Relaxed structures: CsAgO

The crystal structure of CsAgO was changed from I4/mmm to I-4m2 or I4/m. The composition was held, and the atoms and the lattice relaxed within each structure's symmetry.

CsAgO (I4/mmm), started as I4/mmm, relaxed in PBE (CP2K):
{"group": "I4/mmm", "cell": {"a": 10.45, "c": 6.331}, "sites": [["Ag", "8h", 0.141, 0.141, 0], ["Cs", "8j", 0, 0.3046, 0.5], ["O", "8i", 0, 0.2822, 0]]}
